Relaxed structures from a DFT study of interstitial Ta in YOF (R-3m)

They can include metastable forms and reference structures, such as a clean host or a free molecule. Learned potentials proposed many of the starting structures, and made any amorphous part.

A periodic cell (F22O22TaY22, charge +3, atomic moments summing to 1.7 μB), relaxed in r2SCAN:
67
Lattice="7.5924 -6.5752 0 -7.5924 -2.1917 6.2998 -1.8981 -7.6711 -6.2998" pbc="T T T"
F 0.001 -8.766 -5.624
Y 1.737 -9.972 -4.739
Y 3.79 -13.136 -4.541
Y -1.923 -9.87 -4.55
O -0.024 -10.978 -4.005
O 3.801 -10.815 -3.964
O 2.028 -7.75 -3.975
O -1.896 -7.668 -4.026
Ta 3.798 -8.766 -3.151
O -0.001 -13.133 -2.291
O -5.691 -9.872 -2.303
O -1.88 -9.874 -2.295
O 2.031 -9.787 -2.339
O 5.567 -9.784 -2.328
O -3.807 -6.621 -2.296
O -0.035 -6.551 -2.306
Y -3.787 -10.965 -1.756
Y 0.027 -10.946 -1.761
Y -5.738 -7.7 -1.755
Y -1.903 -7.706 -1.769
Y -0.024 -4.346 -1.736
Y 3.795 -11.158 -1.567
Y 1.727 -7.565 -1.573
Y 5.856 -7.563 -1.566
F 3.792 -8.757 -0.831
F -5.677 -12.069 -0.715
F -1.882 -12.038 -0.705
F 1.881 -12.05 -0.675
F -7.587 -8.768 -0.676
F -3.797 -8.788 -0.706
F -0.006 -8.783 -0.689
F -1.891 -5.485 -0.685
F 1.894 -5.459 -0.693
F 0 -2.193 -0.68
F -1.892 -14.267 0.688
F 0.009 -10.942 0.686
F -5.699 -7.665 0.683
F -1.879 -7.675 0.672
F 1.886 -7.687 0.701
F 5.678 -7.657 0.711
F -3.793 -4.361 0.703
F -0.002 -4.382 0.673
F 3.805 -4.405 0.673
F -3.791 -10.969 0.825
Y -1.724 -12.16 1.569
Y -3.791 -8.568 1.565
Y -7.567 -8.805 1.733
Y 1.882 -5.503 1.748
Y -0.024 -8.78 1.757
Y 3.79 -8.761 1.755
Y -5.687 -5.444 1.766
Y -1.851 -5.449 1.752
O -2.028 -9.938 2.333
O 1.882 -9.851 2.293
O -7.556 -6.6 2.302
O 0.003 -6.593 2.288
O 3.791 -6.57 2.286
O -3.782 -6.529 2.292
O -1.899 -3.278 2.301
O -3.799 -8.909 3.96
O 0.026 -8.748 4.002
O -5.694 -5.483 4.022
O -1.89 -5.485 4.011
Y -3.788 -6.589 4.537
Y 0.019 -6.551 4.549
Y -5.667 -3.28 4.546
F -1.906 -7.651 5.623

A periodic cell (F22O22TaY22, charge +1), relaxed in r2SCAN:
67
Lattice="7.5924 -6.5752 0 -7.5924 -2.1917 6.2998 -1.8981 -7.6711 -6.2998" pbc="T T T"
F 0.002 -8.765 -5.616
Y 1.797 -9.934 -4.676
Y 3.808 -13.113 -4.53
Y -1.912 -9.859 -4.545
O -0.035 -10.981 -3.999
O 3.812 -10.88 -3.964
O -1.885 -7.666 -4.014
O 1.977 -7.708 -3.969
Ta 3.806 -8.761 -3.141
O 0.013 -13.137 -2.281
O -5.682 -9.864 -2.297
O -1.873 -9.864 -2.286
O 1.975 -9.817 -2.319
O 5.634 -9.813 -2.311
O -3.795 -6.632 -2.286
O -0.047 -6.541 -2.288
Y 0.049 -10.933 -1.751
Y -3.775 -10.96 -1.737
Y -5.711 -7.687 -1.739
Y -1.896 -7.689 -1.748
Y -0.03 -4.343 -1.735
Y 3.804 -11.095 -1.606
Y 1.781 -7.587 -1.61
Y 5.817 -7.586 -1.602
F 3.801 -8.754 -0.798
F -5.663 -12.051 -0.704
F 1.896 -12.059 -0.663
F -1.881 -12.032 -0.696
F -7.56 -8.763 -0.665
F -3.786 -8.795 -0.693
F -0.01 -8.769 -0.666
F -1.895 -5.484 -0.659
F 1.884 -5.451 -0.667
F 0.022 -2.186 -0.663
F -1.864 -14.262 0.69
F 0.031 -10.942 0.687
F -5.678 -7.653 0.679
F -1.876 -7.655 0.685
F 1.903 -7.681 0.716
F 5.686 -7.663 0.717
F -0.014 -4.375 0.688
F 3.8 -4.402 0.678
F -3.786 -4.343 0.715
F -3.781 -10.961 0.816
Y -1.76 -12.124 1.629
Y -3.784 -8.618 1.626
Y 1.89 -5.493 1.748
Y -7.542 -8.794 1.757
Y -0.028 -8.782 1.774
Y 3.796 -8.752 1.757
Y -5.678 -5.451 1.769
Y -1.858 -5.453 1.758
O -1.957 -9.896 2.336
O 1.896 -9.851 2.307
O -7.526 -6.596 2.31
O 0.008 -6.579 2.301
O 3.796 -6.563 2.296
O -3.776 -6.505 2.307
O -1.894 -3.275 2.318
O -3.79 -8.836 3.984
O 0.055 -8.731 4.02
O -5.685 -5.472 4.034
O -1.878 -5.479 4.023
Y -3.787 -6.602 4.55
Y 0.027 -6.551 4.571
Y -5.666 -3.28 4.566
F -1.883 -7.637 5.642

A periodic cell (F22O22TaY22, charge +5), relaxed in r2SCAN:
67
Lattice="7.5924 -6.5752 0 -7.5924 -2.1917 6.2998 -1.8981 -7.6711 -6.2998" pbc="T T T"
F 0.02 -8.66 -5.643
Y 1.756 -9.913 -4.974
Y 3.756 -13.117 -4.515
Y -1.886 -9.872 -4.524
O 3.746 -10.49 -4.064
O 0.099 -10.875 -3.981
O -1.902 -7.626 -4.005
Ta 3.776 -8.779 -3.001
O 0.019 -6.528 -2.359
O -0.011 -13.094 -2.318
O -1.871 -9.859 -2.304
O -3.813 -6.477 -2.317
O -5.726 -9.855 -2.248
O 5.402 -9.706 -2.234
O 2.255 -9.645 -2.062
O 3.775 -7.012 -2.061
Y -3.8 -10.958 -1.851
Y 0.02 -10.933 -1.761
Y -5.775 -7.667 -1.778
Y -1.899 -7.674 -1.809
Y -0.033 -4.335 -1.735
Y 1.647 -7.504 -1.4
Y 3.8 -11.185 -1.288
Y 5.891 -7.564 -1.33
F -3.808 -8.625 -0.856
F -1.825 -12.073 -0.812
F -0.03 -8.769 -0.706
F -7.686 -8.722 -0.723
F -1.833 -5.488 -0.653
F 1.9 -5.419 -0.672
F 1.83 -12.047 -0.623
F 0.016 -2.223 -0.64
F 3.988 -8.905 -0.385
F -3.825 -10.924 0.357
F -1.99 -14.244 0.7
F -0.053 -10.874 0.691
F -5.791 -7.726 0.694
F -1.859 -7.721 0.666
F 0.048 -4.378 0.723
F 3.846 -4.388 0.674
F 1.847 -7.662 0.781
F 5.771 -7.561 0.852
F -3.817 -4.564 0.89
Y -3.816 -8.622 1.337
Y -1.789 -12.105 1.393
Y -7.689 -8.724 1.686
Y -0.009 -8.767 1.764
Y 3.785 -8.761 1.819
Y -5.741 -5.497 1.812
Y -1.847 -5.495 1.784
Y 1.896 -5.443 1.774
O -1.886 -3.288 2.229
O -5.304 -10.096 2.286
O -2.321 -10.053 2.267
O 1.862 -9.87 2.289
O -3.82 -6.718 2.337
O 0.017 -6.6 2.296
O 3.789 -6.551 2.296
O -7.699 -6.54 2.302
O -0.067 -8.805 3.972
O -5.744 -5.518 4.003
O -1.923 -5.498 3.994
Y -3.8 -6.611 4.522
Y -0.005 -6.561 4.511
Y -5.706 -3.277 4.513
F -3.884 -4.464 5.439
F -1.933 -7.641 5.611

A periodic cell (F22O22TaY22, charge +2, atomic moments summing to 0.9 μB), relaxed in r2SCAN:
67
Lattice="7.5924 -6.5752 0 -7.5924 -2.1917 6.2998 -1.8981 -7.6711 -6.2998" pbc="T T T"
F -0.003 -8.771 -5.63
Y 1.741 -9.966 -4.723
Y 3.794 -13.124 -4.538
Y -1.925 -9.868 -4.55
O -0.036 -10.987 -4.014
O 3.796 -10.849 -3.98
O -1.896 -7.671 -4.027
O 1.986 -7.743 -3.975
Ta 3.797 -8.766 -3.152
O 0.003 -13.136 -2.293
O -5.689 -9.87 -2.305
O -1.881 -9.871 -2.297
O 1.985 -9.802 -2.345
O 5.608 -9.79 -2.329
O -3.803 -6.624 -2.302
O -0.046 -6.545 -2.305
Y -3.785 -10.965 -1.753
Y 0.034 -10.941 -1.762
Y -1.907 -7.695 -1.761
Y -5.723 -7.692 -1.749
Y -0.03 -4.347 -1.74
Y 3.792 -11.103 -1.607
Y 1.744 -7.584 -1.601
Y 5.854 -7.568 -1.581
F 3.788 -8.757 -0.825
F -5.674 -12.062 -0.711
F 1.885 -12.053 -0.677
F -1.884 -12.035 -0.705
F -7.575 -8.768 -0.678
F -3.794 -8.797 -0.705
F -0.014 -8.781 -0.68
F -1.9 -5.486 -0.681
F 1.882 -5.459 -0.689
F 0.006 -2.187 -0.673
F -1.88 -14.266 0.685
F 0.017 -10.945 0.677
F -5.69 -7.664 0.678
F -1.882 -7.672 0.674
F 1.887 -7.69 0.701
F 5.675 -7.663 0.708
F -3.796 -4.353 0.702
F -0.014 -4.382 0.675
F 3.796 -4.407 0.67
F -3.785 -10.969 0.82
Y -1.742 -12.141 1.597
Y -3.789 -8.623 1.604
Y -7.56 -8.803 1.737
Y -1.867 -5.458 1.746
Y 1.879 -5.508 1.74
Y -0.031 -8.785 1.758
Y 3.788 -8.76 1.751
Y -5.682 -5.455 1.758
O -1.983 -9.923 2.341
O 1.884 -9.854 2.294
O -7.545 -6.605 2.301
O -0.001 -6.59 2.289
O 3.789 -6.569 2.285
O -3.786 -6.526 2.298
O -1.9 -3.28 2.302
O -3.794 -8.877 3.976
O 0.038 -8.739 4.011
O -5.694 -5.479 4.023
O -1.889 -5.485 4.012
Y -3.792 -6.601 4.534
Y -5.665 -3.282 4.547
Y 0.021 -6.547 4.556
F -1.896 -7.648 5.626

A periodic cell (F22O22TaY22, charge +4, atomic moments summing to 0.9 μB), relaxed in r2SCAN:
67
Lattice="7.5924 -6.5752 0 -7.5924 -2.1917 6.2998 -1.8981 -7.6711 -6.2998" pbc="T T T"
F 0.065 -8.67 -5.604
Y 1.78 -9.95 -4.841
Y -1.894 -9.881 -4.55
Y 3.765 -13.156 -4.546
O 0.037 -10.932 -4.023
O 2.292 -7.904 -3.975
O -1.915 -7.661 -4.034
O 3.767 -10.613 -3.939
Ta 3.789 -8.768 -2.896
O 0.01 -6.548 -2.374
O 0.023 -13.116 -2.334
O -5.691 -9.88 -2.3
O -1.864 -9.877 -2.309
O -3.814 -6.592 -2.333
O 2.088 -9.805 -2.192
O 5.49 -9.733 -2.166
O 3.837 -6.773 -2.196
Y -3.779 -10.97 -1.803
Y 0.046 -10.942 -1.773
Y -5.755 -7.715 -1.778
Y -1.889 -7.712 -1.799
Y -0.04 -4.338 -1.739
Y 1.713 -7.544 -1.504
Y 5.943 -7.498 -1.463
Y 3.769 -11.252 -1.439
F -1.801 -12.082 -0.768
F -3.8 -8.689 -0.767
F -0.021 -8.754 -0.706
F 3.792 -8.776 -0.677
F -7.643 -8.734 -0.716
F -1.872 -5.544 -0.689
F 1.887 -5.44 -0.68
F 0.059 -2.163 -0.662
F 1.851 -12.121 -0.62
F -3.753 -10.992 0.453
F -1.956 -14.24 0.716
F -0.034 -10.881 0.69
F -5.762 -7.759 0.737
F -1.852 -7.728 0.685
F 1.859 -7.679 0.731
F 5.71 -7.625 0.743
F 0.004 -4.373 0.667
F 3.858 -4.406 0.674
F -3.802 -4.44 0.76
Y -1.818 -12.081 1.488
Y -3.78 -8.612 1.476
Y 0.018 -8.756 1.736
Y -7.68 -8.725 1.687
Y 1.899 -5.471 1.737
Y 3.799 -8.78 1.755
Y -5.731 -5.48 1.784
Y -1.856 -5.471 1.753
O -1.886 -3.283 2.244
O 1.89 -9.87 2.281
O -3.805 -6.605 2.287
O 0.017 -6.576 2.274
O 3.792 -6.586 2.273
O -7.669 -6.538 2.299
O -2.213 -10.007 2.359
O 0.025 -8.753 3.957
O -5.725 -5.513 4.001
O -1.902 -5.491 3.989
Y -3.791 -6.607 4.516
Y 0.03 -6.527 4.509
Y -5.657 -3.293 4.523
F -3.85 -4.45 5.519
F -1.869 -7.617 5.625

A periodic cell (F22O22TaY22, charge +5), relaxed in r2SCAN:
67
Lattice="7.5924 -6.5752 0 -7.5924 -2.1917 6.2998 -1.8981 -7.6711 -6.2998" pbc="T T T"
F 0.056 -8.892 -5.572
Y 1.961 -9.845 -4.56
Y 3.753 -13.192 -4.462
O 3.796 -10.989 -4.007
O 1.928 -7.669 -4.01
O -0.416 -11.218 -3.904
O -1.92 -7.828 -3.929
Ta -1.876 -12.11 -2.816
O 1.921 -9.857 -2.355
O -5.705 -9.808 -2.362
O 5.692 -9.876 -2.275
O -3.836 -6.62 -2.268
O -0.017 -6.598 -2.293
O -0.269 -12.989 -2.006
O -1.86 -10.282 -1.98
Y 3.842 -10.962 -1.766
Y 5.62 -7.71 -1.776
Y 1.927 -7.632 -1.797
Y 0.006 -4.394 -1.835
Y -1.891 -7.696 -1.735
Y -5.745 -7.613 -1.708
Y -4.06 -10.787 -1.448
Y 0.302 -10.785 -1.396
Y -1.935 -14.575 -1.29
F -1.963 -5.559 -0.773
F 1.982 -5.494 -0.828
F -0.009 -2.075 -0.796
F -5.712 -12.045 -0.724
F -3.782 -8.722 -0.672
F 0.018 -8.72 -0.67
F 3.726 -8.727 -0.717
F 1.989 -12.021 -0.624
F -7.566 -8.863 -0.646
F -2.063 -12.265 -0.507
F 0.005 -4.366 0.402
F 5.604 -7.768 0.748
F -5.677 -7.672 0.673
F -1.805 -7.66 0.727
F 1.818 -7.66 0.699
F 3.738 -4.266 0.685
F -3.698 -4.244 0.725
F -3.86 -10.935 0.761
F 0.006 -10.926 0.775
F -1.904 -14.445 0.883
Y 1.991 -5.501 1.368
Y -0.01 -2.101 1.419
Y -1.998 -5.516 1.467
Y 3.67 -8.697 1.688
Y -1.894 -12.079 1.78
Y -7.549 -8.807 1.793
Y -0.043 -8.79 1.768
Y -3.786 -8.737 1.753
Y -5.684 -5.508 1.763
O -7.575 -6.596 2.233
O -1.908 -9.879 2.283
O 1.87 -9.848 2.272
O -3.735 -6.523 2.286
O 3.666 -6.507 2.324
O 0.055 -6.109 2.34
O -1.453 -3.507 2.415
O -3.774 -8.716 3.973
O -0.038 -8.74 3.971
O -5.664 -5.487 3.993
O -1.659 -5.399 4.084
Y -3.752 -6.548 4.517
Y -5.706 -3.326 4.495
F -1.979 -7.718 5.718

A periodic cell (F22O22TaY22, charge +4, atomic moments summing to 0.8 μB), relaxed in r2SCAN:
67
Lattice="7.5924 -6.5752 0 -7.5924 -2.1917 6.2998 -1.8981 -7.6711 -6.2998" pbc="T T T"
F -0.002 -8.728 -5.636
Y 1.701 -9.986 -4.859
Y 3.781 -13.125 -4.533
Y -1.916 -9.87 -4.533
O 0.004 -10.951 -3.999
O 3.753 -10.656 -4.046
O -1.888 -7.646 -4.018
Ta 3.796 -8.767 -3.15
O 0.006 -13.125 -2.312
O -5.698 -9.87 -2.273
O -1.874 -9.863 -2.294
O 2.132 -9.759 -2.276
O 3.842 -6.877 -2.256
O 0.044 -6.575 -2.332
O -3.799 -6.543 -2.321
O 5.425 -9.676 -2.248
Y -3.787 -10.957 -1.777
Y 0.027 -10.947 -1.763
Y -5.742 -7.687 -1.772
Y -1.881 -7.68 -1.793
Y 0.01 -4.37 -1.72
Y 1.755 -7.602 -1.486
Y 3.776 -11.157 -1.448
Y 5.895 -7.546 -1.444
F -1.825 -12.066 -0.758
F -3.796 -8.678 -0.782
F 1.857 -12.06 -0.65
F 0.001 -8.796 -0.691
F -7.616 -8.746 -0.695
F -1.853 -5.465 -0.712
F 1.921 -5.465 -0.704
F 0.006 -2.229 -0.667
F 3.76 -8.797 -0.553
F -3.756 -10.928 0.548
F -1.854 -7.667 0.648
F -1.919 -14.26 0.7
F 0.001 -10.929 0.688
F -5.737 -7.685 0.71
F 0.026 -4.403 0.69
F 3.814 -4.42 0.673
F 1.828 -7.66 0.755
F 5.729 -7.612 0.772
F -3.795 -4.472 0.778
Y -3.774 -8.569 1.444
Y -1.753 -12.124 1.483
Y -7.601 -8.78 1.716
Y -0.024 -8.778 1.76
Y 3.79 -8.769 1.773
Y -5.709 -5.47 1.789
Y -1.848 -5.464 1.769
Y 1.881 -5.501 1.759
O -5.421 -10.05 2.245
O -2.132 -9.967 2.275
O 1.876 -9.863 2.29
O -7.635 -6.575 2.329
O -3.791 -6.608 2.316
O -0.003 -6.6 2.308
O 3.801 -6.573 2.287
O -1.892 -3.281 2.269
O -0.001 -8.774 3.995
O -5.702 -5.504 4.014
O -1.9 -5.482 4.009
Y -3.778 -6.601 4.529
Y 0.02 -6.553 4.537
Y -5.673 -3.28 4.529
F -3.829 -4.442 5.525
F -1.914 -7.634 5.624

A periodic cell (F22O22TaY22, charge +3, atomic moments summing to 1.7 μB), relaxed in r2SCAN:
67
Lattice="7.5924 -6.5752 0 -7.5924 -2.1917 6.2998 -1.8981 -7.6711 -6.2998" pbc="T T T"
F 0.004 -8.732 -5.635
Y 1.739 -9.947 -4.762
Y 3.783 -13.127 -4.564
Y -1.925 -9.857 -4.564
O -0.019 -10.953 -4.022
O 3.792 -10.773 -3.971
O 2.063 -7.749 -4.006
O -1.903 -7.65 -4.042
Ta 3.791 -8.747 -3.116
O 0.002 -13.117 -2.321
O -5.698 -9.855 -2.311
O -1.883 -9.857 -2.306
O 2.017 -9.77 -2.332
O 5.572 -9.77 -2.326
O -3.811 -6.598 -2.326
O -0.03 -6.536 -2.341
Y -3.794 -10.947 -1.754
Y 0.023 -10.931 -1.775
Y -5.742 -7.683 -1.775
Y -1.908 -7.689 -1.786
Y -0.031 -4.326 -1.757
Y 3.79 -11.158 -1.572
Y 1.713 -7.539 -1.574
Y 5.868 -7.536 -1.57
F 3.791 -8.74 -0.846
F -5.713 -12.064 -0.744
F -1.859 -12.037 -0.741
F 1.872 -12.04 -0.684
F -0.017 -8.754 -0.702
F -7.607 -8.744 -0.701
F -3.805 -8.741 -0.734
F -1.891 -5.482 -0.701
F 1.883 -5.434 -0.7
F 0.009 -2.168 -0.691
F -1.913 -14.249 0.677
F -3.789 -10.969 0.695
F -0.004 -10.91 0.674
F -5.716 -7.659 0.67
F -1.879 -7.667 0.662
F 1.888 -7.672 0.691
F 5.675 -7.646 0.7
F -0.01 -4.361 0.657
F 3.813 -4.388 0.66
F -3.795 -4.346 0.694
Y -1.748 -12.132 1.537
Y -3.798 -8.553 1.544
Y -7.588 -8.776 1.702
Y -0.019 -8.757 1.735
Y 3.792 -8.75 1.747
Y 1.883 -5.48 1.728
Y -5.701 -5.433 1.744
Y -1.859 -5.431 1.738
O -2.062 -9.931 2.317
O 1.879 -9.837 2.276
O -7.58 -6.576 2.279
O 0.002 -6.572 2.27
O 3.79 -6.556 2.267
O -3.792 -6.52 2.275
O -1.9 -3.263 2.285
O -3.808 -8.881 3.965
O 0.018 -8.735 3.97
O -5.71 -5.474 3.993
O -1.898 -5.468 3.998
Y -3.797 -6.569 4.521
Y 0.015 -6.532 4.528
Y -5.673 -3.269 4.529
F -1.904 -7.63 5.607

A periodic cell (F22O22TaY22, charge +1), relaxed in r2SCAN:
67
Lattice="7.5924 -6.5752 0 -7.5924 -2.1917 6.2998 -1.8981 -7.6711 -6.2998" pbc="T T T"
F -0.04 -8.804 -5.618
Y 3.79 -13.144 -4.575
Y -1.965 -9.899 -4.568
Y 1.857 -9.876 -4.577
O -0.045 -10.974 -4.032
O 3.759 -10.97 -4.02
O -1.933 -7.696 -4.036
O 1.856 -7.687 -4.041
O -0.037 -13.172 -2.305
O -1.884 -9.855 -2.322
O 1.868 -9.89 -2.327
O 5.67 -9.89 -2.312
O -3.819 -6.601 -2.307
O -0.028 -6.588 -2.317
Y -0.012 -10.979 -1.77
Y 3.769 -10.987 -1.764
Y -5.728 -7.72 -1.783
Y -1.912 -7.675 -1.769
Y 1.842 -7.711 -1.778
Y 5.658 -7.711 -1.784
Y 0.001 -4.385 -1.788
Y -3.706 -10.895 -1.64
F -1.925 -12.069 -0.698
F 1.88 -12.08 -0.745
F -7.653 -8.763 -0.705
F -3.821 -8.763 -0.694
F -0.013 -8.786 -0.702
F 3.761 -8.803 -0.736
F -1.914 -5.491 -0.737
F 1.852 -5.51 -0.698
F -0.055 -2.219 -0.703
F -1.954 -14.261 0.649
F -0.046 -10.982 0.643
F -5.734 -7.719 0.64
F 1.867 -7.679 0.644
F 5.677 -7.682 0.65
F -0.011 -4.391 0.644
F -3.848 -10.976 0.691
F -1.906 -7.721 0.652
F 3.768 -4.369 0.676
F -3.833 -4.413 0.752
Y 3.764 -8.627 1.586
Y -5.853 -5.581 1.582
Y -1.789 -5.586 1.59
Y -1.953 -12.076 1.722
Y -7.641 -8.805 1.711
Y -3.831 -8.756 1.73
Y 0.005 -8.826 1.717
Y 1.874 -5.475 1.729
O -1.932 -9.883 2.251
O 1.942 -9.928 2.289
O -7.672 -6.623 2.268
O 0.027 -6.626 2.269
O -3.821 -6.512 2.29
O 3.773 -6.528 2.272
O -2.002 -3.351 2.297
Ta -3.824 -4.401 3.119
O -5.658 -5.459 3.941
O -3.834 -2.286 3.946
O -3.837 -8.845 3.97
O -0.088 -8.755 3.968
O -2.003 -5.456 3.953
Y -0.071 -6.561 4.527
Y -3.832 -6.746 4.658
Y -5.866 -3.225 4.654
F -3.836 -4.393 5.472
F -1.935 -7.707 5.604

A periodic cell (F44O44TaY44, charge +3, atomic moments summing to 1.7 μB), relaxed in r2SCAN:
133
Lattice="-1.8981 -1.0959 12.5995 -11.3886 2.1917 -6.2998 3.7962 -10.9587 -6.2998" pbc="T T T"
O -7.594 -8.773 -10.316
O -5.702 -7.666 -8.606
O -7.59 -4.378 -8.585
Y -5.705 -5.49 -8.06
Y -7.592 -8.762 -8.032
Y -3.824 -8.721 -8.042
F -1.887 -9.848 -6.994
F -7.583 -6.573 -6.969
F -3.803 -6.566 -6.982
F -9.498 -3.27 -6.981
F -7.614 -8.78 -5.602
F 0.007 -8.777 -5.619
F -3.782 -8.749 -5.615
F -9.497 -5.469 -5.601
F -5.683 -5.486 -5.602
F -1.908 -5.495 -5.606
F -7.598 -2.175 -5.605
F -9.482 1.078 -5.62
Y -5.881 -3.394 -4.727
Y -5.686 -9.869 -4.592
Y -7.61 -6.616 -4.571
Y -3.794 -6.604 -4.569
Y 0.028 -6.622 -4.559
Y -9.536 -3.277 -4.558
Y -7.613 0.017 -4.573
Y -1.888 -9.853 -4.547
Y 1.909 -9.853 -4.541
O -5.691 -7.675 -4.017
O -1.893 -7.672 -3.999
O 1.906 -7.677 -3.995
O -7.632 -4.402 -3.993
O -3.796 -4.237 -3.961
O -5.565 -1.168 -3.964
O -9.487 -1.092 -4.005
Ta -3.796 -2.192 -3.15
O -5.686 -9.875 -2.313
O -1.885 -9.878 -2.285
O 1.909 -9.859 -2.283
O -7.585 -6.567 -2.296
O -3.792 -6.626 -2.305
O 0.006 -6.578 -2.279
O -9.49 -3.284 -2.282
O -5.563 -3.21 -2.338
O -2.026 -3.216 -2.338
O -3.796 -0.146 -2.34
O -11.394 0.003 -2.292
O -7.63 0.028 -2.31
Y -5.713 -7.714 -1.741
Y -1.867 -7.715 -1.722
Y 1.911 -7.669 -1.715
Y -9.473 -7.63 -1.73
Y -7.609 -4.385 -1.73
Y 0.022 -4.401 -1.728
Y -9.535 -1.096 -1.729
Y -3.795 -4.601 -1.576
Y -5.878 -0.982 -1.577
Y -1.71 -0.99 -1.575
F -3.793 -2.19 -0.835
F -7.585 -8.777 -0.7
F -3.795 -8.784 -0.686
F 0.003 -8.782 -0.672
F -9.468 -5.467 -0.698
F -5.706 -5.473 -0.701
F -1.887 -5.474 -0.692
F -7.587 -2.199 -0.697
F 0.007 -2.208 -0.697
F -9.492 1.106 -0.686
F 0.012 -10.965 0.699
F -9.5 -7.674 0.667
F -5.697 -7.656 0.67
F -1.899 -7.654 0.685
F -7.583 -4.375 0.674
F -3.8 -4.366 0.693
F -0.011 -4.382 0.682
F -9.476 -1.104 0.676
F -5.673 -1.103 0.692
F -1.907 -1.106 0.69
Y -7.605 -8.77 1.714
Y -3.827 -8.723 1.722
Y 0.019 -8.724 1.74
Y -9.491 -5.485 1.73
Y -5.722 -5.48 1.75
Y -11.343 -2.192 1.727
Y -1.894 -5.477 1.764
Y -7.598 -2.2 1.751
Y -3.792 -2.189 1.766
Y 0.011 -2.194 1.75
O -5.7 -9.861 2.278
O 1.891 -9.87 2.294
O -1.901 -9.813 2.304
O -7.603 -6.58 2.282
O -3.808 -6.56 2.284
O -0.007 -6.563 2.312
O -9.485 -3.291 2.29
O -5.693 -3.285 2.295
O -1.897 -3.285 2.292
O -11.388 -0.004 2.28
O -7.58 -0.001 2.275
O -3.786 0.001 2.292
O -3.801 -8.766 3.999
O -0.003 -8.762 4.016
O -5.704 -5.481 4.007
O -1.91 -5.479 4.023
O -11.392 -2.195 4.003
O -7.593 -2.194 4.007
O -3.796 -2.195 4.003
Y -3.805 -6.585 4.545
Y -9.501 -3.286 4.548
Y -5.698 -3.291 4.532
Y -1.892 -3.28 4.548
Y -7.596 -0.002 4.535
Y -3.768 0.001 4.549
Y -1.9 -9.834 4.568
Y -0.008 -6.569 4.591
Y -11.342 -0.011 4.556
F -0.011 -10.953 5.6
F -1.912 -7.689 5.614
F -7.583 -4.373 5.608
F -3.817 -4.378 5.607
F -0.013 -4.376 5.622
F -9.479 -1.099 5.615
F -5.69 -1.114 5.606
F -1.906 -1.105 5.624
F 0.001 -6.585 6.985
F -1.903 -3.28 6.995
F -7.604 -0.006 6.991
F -5.696 -3.289 7.132
Y -3.612 -4.498 7.875
Y -5.694 -0.879 7.874
Y -1.88 -1.094 8.029
O -1.86 -5.508 8.608
O -3.926 -2.27 8.636
O -1.857 -1.077 10.291
